Relaxed structures: InSe

In InSe, one Se atom in 16 (site 1 of 2) was replaced by P, Cl or Bi. All runs used one cell of 32 atoms, in which the atoms and the lattice relaxed.

P substituting for Se (site 1 of 2) in InSe (P-6m2), 1 in 16, spin-polarized, relaxed in r2SCAN+D3(BJ) (VASP):
{"group": "P3m1", "cell": {"a": 8.084, "c": 16.504}, "sites": [["In", "1b", "1/3", "2/3", 0.0833], ["In", "1b", "1/3", "2/3", 0.9146], ["In", "1c", "2/3", "1/3", 0.4175], ["In", "1c", "2/3", "1/3", 0.5867], ["In", "3d", 0.1668, 0.3335, 0.417], ["In", "3d", 0.1668, 0.3336, 0.5858], ["In", "3d", 0.3163, 0.1581, 0.9115], ["In", "3d", 0.3335, 0.1667, 0.081], ["P", "1a", 0, 0, 0.8404], ["Se", "1a", 0, 0, 0.1578], ["Se", "1b", "1/3", "2/3", 0.3411], ["Se", "1b", "1/3", "2/3", 0.6613], ["Se", "3d", 0.3321, 0.1661, 0.6614], ["Se", "3d", 0.3335, 0.1668, 0.3416], ["Se", "3d", 0.5006, 0.0011, 0.1581], ["Se", "3d", 0.5009, 0.0017, 0.8427]]}

P substituting for Se (site 1 of 2) in InSe (P-6m2), 1 in 16, spin-polarized, relaxed in rev-vdW-DF2 (VASP):
{"group": "P3m1", "cell": {"a": 8.147, "c": 16.425}, "sites": [["In", "1b", "1/3", "2/3", 0.085], ["In", "1b", "1/3", "2/3", 0.9143], ["In", "1c", "2/3", "1/3", 0.4164], ["In", "1c", "2/3", "1/3", 0.5875], ["In", "3d", 0.1668, 0.3335, 0.416], ["In", "3d", 0.1669, 0.3338, 0.5868], ["In", "3d", 0.314, 0.157, 0.9103], ["In", "3d", 0.3335, 0.1668, 0.0818], ["P", "1a", 0, 0, 0.8355], ["Se", "1a", 0, 0, 0.1608], ["Se", "1b", "1/3", "2/3", 0.3382], ["Se", "1b", "1/3", "2/3", 0.6643], ["Se", "3d", 0.3321, 0.1661, 0.6642], ["Se", "3d", 0.3334, 0.1667, 0.3387], ["Se", "3d", 0.5007, 0.0014, 0.1614], ["Se", "3d", 0.5008, 0.0016, 0.8403]]}

Cl substituting for Se (site 1 of 2) in InSe (P-6m2), 1 in 16, spin-polarized, relaxed in r2SCAN+D3(BJ) (VASP):
{"group": "P3m1", "cell": {"a": 8.064, "c": 16.819}, "sites": [["Cl", "1a", 0, 0, 0.8482], ["In", "1b", "1/3", "2/3", 0.0814], ["In", "1b", "1/3", "2/3", 0.9154], ["In", "1c", "2/3", "1/3", 0.4175], ["In", "1c", "2/3", "1/3", 0.5835], ["In", "3d", 0.1664, 0.3328, 0.5825], ["In", "3d", 0.1664, 0.3329, 0.4168], ["In", "3d", 0.3393, 0.1696, 0.0841], ["In", "3d", 0.3545, 0.1772, 0.9191], ["Se", "1a", 0, 0, 0.1545], ["Se", "1b", "1/3", "2/3", 0.3424], ["Se", "1b", "1/3", "2/3", 0.6571], ["Se", "3d", 0.0008, 0.5004, 0.8388], ["Se", "3d", 0.0041, 0.5021, 0.1587], ["Se", "3d", 0.3323, 0.1661, 0.658], ["Se", "3d", 0.3339, 0.1669, 0.342]]}

Cl substituting for Se (site 1 of 2) in InSe (P-6m2), 1 in 16, spin-polarized, relaxed in rev-vdW-DF2 (VASP):
{"group": "P3m1", "cell": {"a": 8.143, "c": 16.712}, "sites": [["Cl", "1a", 0, 0, 0.8429], ["In", "1b", "1/3", "2/3", 0.0825], ["In", "1b", "1/3", "2/3", 0.914], ["In", "1c", "2/3", "1/3", 0.4161], ["In", "1c", "2/3", "1/3", 0.5844], ["In", "3d", 0.1664, 0.3328, 0.5836], ["In", "3d", 0.1664, 0.3328, 0.4157], ["In", "3d", 0.3388, 0.1694, 0.0859], ["In", "3d", 0.3489, 0.1744, 0.9175], ["Se", "1a", 0, 0, 0.1578], ["Se", "1b", "1/3", "2/3", 0.3396], ["Se", "1b", "1/3", "2/3", 0.6599], ["Se", "3d", 0.0043, 0.5022, 0.1621], ["Se", "3d", 0.3326, 0.1663, 0.6607], ["Se", "3d", 0.3338, 0.1669, 0.339], ["Se", "3d", 0.5003, 0.0006, 0.8364]]}

Bi substituting for Se (site 1 of 2) in InSe (P-6m2), 1 in 16, spin-polarized, relaxed in r2SCAN+D3(BJ) (VASP):
{"group": "P3m1", "cell": {"a": 8.102, "c": 16.86}, "sites": [["Bi", "1a", 0, 0, 0.8175], ["In", "1b", "1/3", "2/3", 0.0858], ["In", "1b", "1/3", "2/3", 0.9201], ["In", "1c", "2/3", "1/3", 0.4134], ["In", "1c", "2/3", "1/3", 0.5784], ["In", "3d", 0.1669, 0.3339, 0.4154], ["In", "3d", 0.1676, 0.3352, 0.5809], ["In", "3d", 0.3236, 0.1618, 0.9208], ["In", "3d", 0.3345, 0.1673, 0.0862], ["Se", "1a", 0, 0, 0.1602], ["Se", "1b", "1/3", "2/3", 0.3414], ["Se", "1b", "1/3", "2/3", 0.6564], ["Se", "3d", 0.0009, 0.5005, 0.161], ["Se", "3d", 0.3319, 0.166, 0.3413], ["Se", "3d", 0.3352, 0.1676, 0.6537], ["Se", "3d", 0.5012, 0.0024, 0.8496]]}

Bi substituting for Se (site 1 of 2) in InSe (P-6m2), 1 in 16, spin-polarized, relaxed in rev-vdW-DF2 (VASP):
{"group": "P3m1", "cell": {"a": 8.167, "c": 16.766}, "sites": [["Bi", "1a", 0, 0, 0.814], ["In", "1b", "1/3", "2/3", 0.0866], ["In", "1b", "1/3", "2/3", 0.9187], ["In", "1c", "2/3", "1/3", 0.4118], ["In", "1c", "2/3", "1/3", 0.5788], ["In", "3d", 0.167, 0.334, 0.4145], ["In", "3d", 0.1677, 0.3354, 0.5821], ["In", "3d", 0.3225, 0.1613, 0.9198], ["In", "3d", 0.335, 0.1675, 0.0873], ["Se", "1a", 0, 0, 0.163], ["Se", "1b", "1/3", "2/3", 0.3386], ["Se", "1b", "1/3", "2/3", 0.6598], ["Se", "3d", 0.0013, 0.5007, 0.1641], ["Se", "3d", 0.3315, 0.1657, 0.3384], ["Se", "3d", 0.3355, 0.1678, 0.6567], ["Se", "3d", 0.5014, 0.0028, 0.8466]]}
